Computed properties of SrCaSbI (R3m)

This crystal was built from SrCaAsI (R3m) by replacing As by Sb.

We optimised the atoms and lattice with plane-wave r2SCAN in VASP, keeping the symmetry. For comparison we relaxed it with the hybrid HSE06 (VASP).

Computing times, on virtual CPUs of a shared Intel Xeon server
Method | k-points | One run
r2SCAN (VASP) | 8×8×8 | 3.8 min on 1 CPU
LAK (VASP) | 8×8×8 | 3.5 min on 2 CPUs
LMBJ (VASP) | 8×8×8 | 19 min on 1 CPU
HSE12s (VASP) | 4×4×4 | 2.1 min on 16 CPUs
HSE06 (VASP) | 4×4×4 | 2.6 min on 12 CPUs
One run is the wall time to compute the 4-atom cell from scratch, at fixed geometry with those k-points, plus any analysis of its bands, orbitals and charges, which differs between methods. Semilocal runs correct the energies, forces and stresses of HSE12s (VASP) and HSE06 (VASP) for a coarse k-mesh, and a single run's time leaves them out.

Spin-orbit coupling is left out of the properties listed below, though the crystal holds I and Sb. The formation energy's elemental references include the I2 molecule. For the thermal conductivity, force constants were fitted to randomly displaced supercells, with k-meshes of their own, for the phonons' Boltzmann equation with three-phonon, four-phonon and isotope scattering. The crystal is perfect, ordered and at its 0 K volume, and conduction and scattering by electrons are left out. With r2SCAN or PBEsol, half of about 90 measured crystals came within a fifth and nine in ten within a factor of 2, not counting the softest and most anharmonic, for which no value is given. Heat that tunnels between modes is added, by Wigner's formula. Where no program gave Born charges under r2SCAN, PBEsol's were used, which in eleven tests changed a value by up to 4%. Where vibrations are sensitive to thermal motion, as here, PBEsol has typically come out a sixth too low. A random alloy can conduct several times less than an ordered one, and tens of times less if its masses differ widely. A learned potential lacks long-range dipole forces, and is typically 10 to 25% from DFT. The HSE06 k-mesh is coarse, which can put its gap about 0.05 eV off.

The crystal is trigonal (R3m). Its primitive cell in extended XYZ format, in Å:
4
Lattice="4.7495 0 0 -2.3748 -4.1132 0 0 2.7421 -7.7198" pbc="T T T"
Ca 0 -2.742 -3.109
Sb 2.375 -1.371 -1.64
Sr 2.375 -1.371 -7.617
I 0 0 -5.345

At 0 K, r2SCAN finds no imaginary vibration at the zone centre.

Band gap (eV): r2SCAN gives 1.51, HSE06 gives 1.87
Formation energy (eV/atom): r2SCAN gives −1.583, HSE06 gives −1.469
Volume per atom (Å³): r2SCAN gives 37.70, HSE06 gives 37.82
Mean lattice thermal conductivity at 300 K (W/(m K)): r2SCAN gives 0.85

In r2SCAN the gap is indirect; the valence edge is mainly Sb p; the conduction edge is mainly Ca d and Sr d. PBEsol in the program VASP disagrees on the band gap, giving 1.02 eV.